Relaxed structures: Ti4MoCo3

In Ti4MoCo3, every Co atom was replaced by Rh or Pt. Each began in the structure of Ti4MoCo3, and the atoms and the lattice relaxed within its symmetry.

Ti4MoCo3 (P4/mmm), relaxed in r2SCAN (VASP):
{"group": "P4/mmm", "cell": {"a": 3.037, "c": 11.819}, "sites": [["Co", "1d", 0.5, 0.5, 0.5], ["Co", "2h", 0.5, 0.5, 0.2638], ["Mo", "1c", 0.5, 0.5, 0], ["Ti", "2g", 0, 0, 0.1324], ["Ti", "2g", 0, 0, 0.3782]]}

Ti4MoRh3 (P4/mmm), relaxed in PBEsol (VASP):
{"group": "P4/mmm", "cell": {"a": 3.105, "c": 12.146}, "sites": [["Mo", "1c", 0.5, 0.5, 0], ["Rh", "1d", 0.5, 0.5, 0.5], ["Rh", "2h", 0.5, 0.5, 0.2567], ["Ti", "2g", 0, 0, 0.1226], ["Ti", "2g", 0, 0, 0.3751]]}

Ti4MoPt3 (P4/mmm), unstable to distortion according to a learned potential, relaxed in PBEsol (VASP):
{"group": "P4/mmm", "cell": {"a": 3.239, "c": 11.683}, "sites": [["Mo", "1c", 0.5, 0.5, 0], ["Pt", "1d", 0.5, 0.5, 0.5], ["Pt", "2h", 0.5, 0.5, 0.2568], ["Ti", "2g", 0, 0, 0.1226], ["Ti", "2g", 0, 0, 0.376]]}

Ti4MoPt3 (P4/mmm), held on the lattice of Ti4MoCo3, relaxed in r2SCAN (VASP):
{"group": "P4/mmm", "cell": {"a": 3.037, "c": 11.818}, "sites": [["Mo", "1c", 0.5, 0.5, 0], ["Pt", "1d", 0.5, 0.5, 0.5], ["Pt", "2h", 0.5, 0.5, 0.2501], ["Ti", "2g", 0, 0, 0.1196], ["Ti", "2g", 0, 0, 0.3752]]}

Ti4MoPt3 (P4/mmm), held on the lattice of Ti4MoCo3, relaxed in PBEsol (VASP):
{"group": "P4/mmm", "cell": {"a": 3.014, "c": 11.697}, "sites": [["Mo", "1c", 0.5, 0.5, 0], ["Pt", "1d", 0.5, 0.5, 0.5], ["Pt", "2h", 0.5, 0.5, 0.2499], ["Ti", "2g", 0, 0, 0.1196], ["Ti", "2g", 0, 0, 0.3753]]}
